Relaxed structures: La2AsTe

Biaxial strain was applied to La2AsTe in the (11-20) plane. Positive strain is tensile. Indices refer to the conventional cell of the ordered crystal (R-3m). On the cubic axes of the simpler crystal in which As and Te aren't told apart, (11-20) is of the type {110}. The atoms and the rest of the lattice relaxed, so that the only stress is the imposed one.

La2AsTe (R-3m), relaxed in vdW-DF3-opt1 (Quantum ESPRESSO):
{"group": "R-3m", "cell": {"a": 4.401, "c": 22.13}, "sites": [["As", "3a", 0, 0, 0], ["La", "6c", 0, 0, 0.2585], ["Te", "3b", 0, 0, 0.5]]}

La2AsTe (R-3m), relaxed in MS-B86bl (VASP):
{"group": "R-3m", "cell": {"a": 4.432, "c": 22.364}, "sites": [["As", "3a", 0, 0, 0], ["La", "6c", 0, 0, 0.2592], ["Te", "3b", 0, 0, 0.5]]}

La2AsTe (R-3m), relaxed in LDA (CP2K):
{"group": "R-3m", "cell": {"a": 4.359, "c": 22.001}, "sites": [["As", "3a", 0, 0, 0], ["La", "6c", 0, 0, 0.2588], ["Te", "3b", 0, 0, 0.5]]}

La2AsTe (R-3m), -1% biaxial strain in the (11-20) plane, relaxed in r2SCAN (our DFT code):
{"group": "C2/m", "cell": {"a": 7.625, "b": 4.481, "c": 7.814, "beta": 108.98}, "sites": [["As", "2a", 0, 0, 0], ["La", "4i", 0.2411, 0.5, 0.2235], ["Te", "2d", 0, 0.5, 0.5]]}

La2AsTe (R-3m), -1% biaxial strain in the (11-20) plane, relaxed in PBEsol (our DFT code):
{"group": "C2/m", "cell": {"a": 7.513, "b": 4.416, "c": 7.692, "beta": 109.0}, "sites": [["As", "2a", 0, 0, 0], ["La", "4i", 0.2416, 0.5, 0.2253], ["Te", "2d", 0, 0.5, 0.5]]}

La2AsTe (R-3m), -1% biaxial strain in the (11-20) plane, relaxed in r2SCAN+SOC (our DFT code):
{"group": "C2/m", "cell": {"a": 7.623, "b": 4.48, "c": 7.815, "beta": 108.97}, "sites": [["As", "2a", 0, 0, 0], ["La", "4i", 0.2411, 0.5, 0.2234], ["Te", "2d", 0, 0.5, 0.5]]}

La2AsTe (R-3m), -1% biaxial strain in the (11-20) plane, relaxed in HSE06 (our DFT code):
{"group": "C2/m", "cell": {"a": 7.592, "b": 4.461, "c": 7.777, "beta": 108.99}, "sites": [["As", "2a", 0, 0, 0], ["La", "4i", 0.2412, 0.5, 0.2239], ["Te", "2d", 0, 0.5, 0.5]]}

La2AsTe (R-3m), -1% biaxial strain in the (11-20) plane, relaxed in LDA (CP2K):
{"group": "C2/m", "cell": {"a": 7.475, "b": 4.393, "c": 7.677, "beta": 108.94}, "sites": [["As", "2a", 0, 0, 0], ["La", "4i", 0.2412, 0.5, 0.2241], ["Te", "2d", 0, 0.5, 0.5]]}

La2AsTe (R-3m), -0.5% biaxial strain in the (11-20) plane, relaxed in r2SCAN (our DFT code):
{"group": "C2/m", "cell": {"a": 7.664, "b": 4.464, "c": 7.853, "beta": 108.98}, "sites": [["As", "2a", 0, 0, 0], ["La", "4i", 0.241, 0.5, 0.2232], ["Te", "2d", 0, 0.5, 0.5]]}

La2AsTe (R-3m), -0.5% biaxial strain in the (11-20) plane, relaxed in PBEsol (our DFT code):
{"group": "C2/m", "cell": {"a": 7.551, "b": 4.399, "c": 7.73, "beta": 109.0}, "sites": [["As", "2a", 0, 0, 0], ["La", "4i", 0.2416, 0.5, 0.225], ["Te", "2d", 0, 0.5, 0.5]]}

La2AsTe (R-3m), -0.5% biaxial strain in the (11-20) plane, relaxed in r2SCAN+SOC (our DFT code):
{"group": "C2/m", "cell": {"a": 7.661, "b": 4.462, "c": 7.855, "beta": 108.97}, "sites": [["As", "2a", 0, 0, 0], ["La", "4i", 0.241, 0.5, 0.2231], ["Te", "2d", 0, 0.5, 0.5]]}

La2AsTe (R-3m), -0.5% biaxial strain in the (11-20) plane, relaxed in HSE06 (our DFT code):
{"group": "C2/m", "cell": {"a": 7.631, "b": 4.444, "c": 7.817, "beta": 108.99}, "sites": [["As", "2a", 0, 0, 0], ["La", "4i", 0.2411, 0.5, 0.2236], ["Te", "2d", 0, 0.5, 0.5]]}

La2AsTe (R-3m), -0.5% biaxial strain in the (11-20) plane, relaxed in LDA (CP2K):
{"group": "C2/m", "cell": {"a": 7.512, "b": 4.375, "c": 7.715, "beta": 108.94}, "sites": [["As", "2a", 0, 0, 0], ["La", "4i", 0.2411, 0.5, 0.2238], ["Te", "2d", 0, 0.5, 0.5]]}

La2AsTe (R-3m), +0.5% biaxial strain in the (11-20) plane, relaxed in r2SCAN (our DFT code):
{"group": "C2/m", "cell": {"a": 7.741, "b": 4.43, "c": 7.932, "beta": 108.98}, "sites": [["As", "2a", 0, 0, 0], ["La", "4i", 0.2409, 0.5, 0.2225], ["Te", "2d", 0, 0.5, 0.5]]}

La2AsTe (R-3m), +0.5% biaxial strain in the (11-20) plane, relaxed in PBEsol (our DFT code):
{"group": "C2/m", "cell": {"a": 7.627, "b": 4.364, "c": 7.808, "beta": 109.0}, "sites": [["As", "2a", 0, 0, 0], ["La", "4i", 0.2415, 0.5, 0.2244], ["Te", "2d", 0, 0.5, 0.5]]}

La2AsTe (R-3m), +0.5% biaxial strain in the (11-20) plane, relaxed in r2SCAN+SOC (our DFT code):
{"group": "C2/m", "cell": {"a": 7.738, "b": 4.429, "c": 7.934, "beta": 108.97}, "sites": [["As", "2a", 0, 0, 0], ["La", "4i", 0.2409, 0.5, 0.2225], ["Te", "2d", 0, 0.5, 0.5]]}

La2AsTe (R-3m), +0.5% biaxial strain in the (11-20) plane, relaxed in HSE06 (our DFT code):
{"group": "C2/m", "cell": {"a": 7.708, "b": 4.412, "c": 7.895, "beta": 108.99}, "sites": [["As", "2a", 0, 0, 0], ["La", "4i", 0.241, 0.5, 0.2229], ["Te", "2d", 0, 0.5, 0.5]]}

La2AsTe (R-3m), +0.5% biaxial strain in the (11-20) plane, relaxed in LDA (CP2K):
{"group": "C2/m", "cell": {"a": 7.588, "b": 4.342, "c": 7.793, "beta": 108.94}, "sites": [["As", "2a", 0, 0, 0], ["La", "4i", 0.2412, 0.5, 0.2231], ["Te", "2d", 0, 0.5, 0.5]]}

La2AsTe (R-3m), +1% biaxial strain in the (11-20) plane, relaxed in r2SCAN (our DFT code):
{"group": "C2/m", "cell": {"a": 7.779, "b": 4.414, "c": 7.972, "beta": 108.98}, "sites": [["As", "2a", 0, 0, 0], ["La", "4i", 0.2408, 0.5, 0.2222], ["Te", "2d", 0, 0.5, 0.5]]}

La2AsTe (R-3m), +1% biaxial strain in the (11-20) plane, relaxed in PBEsol (our DFT code):
{"group": "C2/m", "cell": {"a": 7.665, "b": 4.347, "c": 7.847, "beta": 109.0}, "sites": [["As", "2a", 0, 0, 0], ["La", "4i", 0.2415, 0.5, 0.2241], ["Te", "2d", 0, 0.5, 0.5]]}

La2AsTe (R-3m), +1% biaxial strain in the (11-20) plane, relaxed in vdW-DF3-opt1 (Quantum ESPRESSO):
{"group": "C2/m", "cell": {"a": 7.7, "b": 4.367, "c": 7.88, "beta": 109.01}, "sites": [["As", "2a", 0, 0, 0], ["La", "4i", 0.2414, 0.5, 0.2238], ["Te", "2d", 0, 0.5, 0.5]]}

La2AsTe (R-3m), +1% biaxial strain in the (11-20) plane, other dimensions held, relaxed in r2SCAN (our DFT code):
{"group": "C2/m", "cell": {"a": 7.779, "b": 4.447, "c": 7.972, "beta": 108.98}, "sites": [["As", "2a", 0, 0, 0], ["La", "4i", 0.2407, 0.5, 0.2221], ["Te", "2d", 0, 0.5, 0.5]]}

La2AsTe (R-3m), +1% biaxial strain in the (11-20) plane, other dimensions held, relaxed in PBEsol (our DFT code):
{"group": "C2/m", "cell": {"a": 7.665, "b": 4.381, "c": 7.847, "beta": 109.0}, "sites": [["As", "2a", 0, 0, 0], ["La", "4i", 0.2414, 0.5, 0.2239], ["Te", "2d", 0, 0.5, 0.5]]}

La2AsTe (R-3m), +1% biaxial strain in the (11-20) plane, other dimensions held, relaxed in r2SCAN+SOC (our DFT code):
{"group": "C2/m", "cell": {"a": 7.777, "b": 4.446, "c": 7.973, "beta": 108.97}, "sites": [["As", "2a", 0, 0, 0], ["La", "4i", 0.2407, 0.5, 0.222], ["Te", "2d", 0, 0.5, 0.5]]}

La2AsTe (R-3m), +1% biaxial strain in the (11-20) plane, other dimensions held, relaxed in HSE06 (our DFT code):
{"group": "C2/m", "cell": {"a": 7.746, "b": 4.428, "c": 7.934, "beta": 108.99}, "sites": [["As", "2a", 0, 0, 0], ["La", "4i", 0.2409, 0.5, 0.2225], ["Te", "2d", 0, 0.5, 0.5]]}

La2AsTe (R-3m), +1% biaxial strain in the (11-20) plane, other dimensions held, relaxed in LDA (CP2K):
{"group": "C2/m", "cell": {"a": 7.626, "b": 4.359, "c": 7.832, "beta": 108.94}, "sites": [["As", "2a", 0, 0, 0], ["La", "4i", 0.241, 0.5, 0.2227], ["Te", "2d", 0, 0.5, 0.5]]}
